Relaxed structures: UO3

Films of UO3 with (10-10) faces were cut to different thicknesses. Each has the bulk's composition, and bare surfaces. The in-plane lattice was held at the bulk's, and all atoms relaxed.

UO3 (P-3m1), relaxed in rVV10+U:
{"group": "P-3m1", "cell": {"a": 3.855, "c": 4.174}, "sites": [["O", "1b", 0, 0, 0.5], ["O", "2d", "1/3", "2/3", 0.1119], ["U", "1a", 0, 0, 0]]}

The (10-10) surface of UO3 (P-3m1), 9.8 Å film, relaxed in rVV10+U:
12
Lattice="3.8551 0 0 0 4.1744 0 0 0 21.6867" pbc="T T F"
O 0 0.019 6.369
O 1.928 1.98 7.309
U 1.928 4.052 7.482
O 0 3.621 8.653
O 1.928 0.451 9.697
U 0 0 10.843
O 0 2.087 10.843
O 1.928 3.723 11.989
O 0 0.553 13.034
U 1.928 0.122 14.204
O 1.928 2.194 14.378
O 0 4.155 15.318

The (10-10) surface of UO3 (P-3m1), 13.0 Å film, relaxed in rVV10+U:
16
Lattice="3.8551 0 0 0 4.1744 0 0 0 24.9442" pbc="T T F"
O 0 0.021 6.342
O 1.928 1.982 7.249
U 1.928 4.049 7.446
O 0 3.593 8.629
O 1.928 0.487 9.632
U 0 0.01 10.799
O 0 2.081 10.859
O 1.928 3.747 11.889
O 0 0.427 13.056
O 1.928 2.093 14.085
U 1.928 4.165 14.145
O 0 3.687 15.312
O 1.928 0.581 16.315
U 0 0.126 17.499
O 0 2.193 17.695
O 1.928 4.153 18.602

The (10-10) surface of UO3 (P-3m1), 16.3 Å film, relaxed in rVV10+U:
20
Lattice="3.8551 0 0 0 4.1744 0 0 0 28.2017" pbc="T T F"
O 0 0.027 6.298
O 1.928 1.986 7.214
U 1.928 4.055 7.404
O 0 3.604 8.583
O 1.928 0.479 9.598
U 0 0.007 10.758
O 0 2.082 10.799
O 1.928 3.728 11.859
O 0 0.458 12.992
U 1.928 0 14.101
O 1.928 2.087 14.101
O 0 3.716 15.21
O 1.928 0.446 16.342
O 0 2.092 17.403
U 0 4.168 17.443
O 1.928 3.695 18.603
O 0 0.57 19.619
U 1.928 0.119 20.798
O 1.928 2.188 20.988
O 0 4.148 21.904

The (10-10) surface of UO3 (P-3m1), 19.5 Å film, relaxed in rVV10+U:
24
Lattice="3.8551 0 0 0 4.1744 0 0 0 31.4593" pbc="T T F"
O 0 0.034 6.259
O 1.928 1.994 7.173
U 1.928 4.062 7.365
O 0 3.609 8.545
O 1.928 0.488 9.557
U 0 0.013 10.719
O 0 2.088 10.765
O 1.928 3.738 11.816
O 0 0.453 12.958
O 1.928 2.089 14.042
U 1.928 4.172 14.061
O 0 3.696 15.181
O 1.928 0.478 16.278
U 0 0.002 17.399
O 0 2.086 17.417
O 1.928 3.721 18.501
O 0 0.437 19.643
O 1.928 2.087 20.694
U 1.928 4.161 20.74
O 0 3.686 21.902
O 1.928 0.566 22.914
U 0 0.112 24.094
O 0 2.181 24.286
O 1.928 4.14 25.2
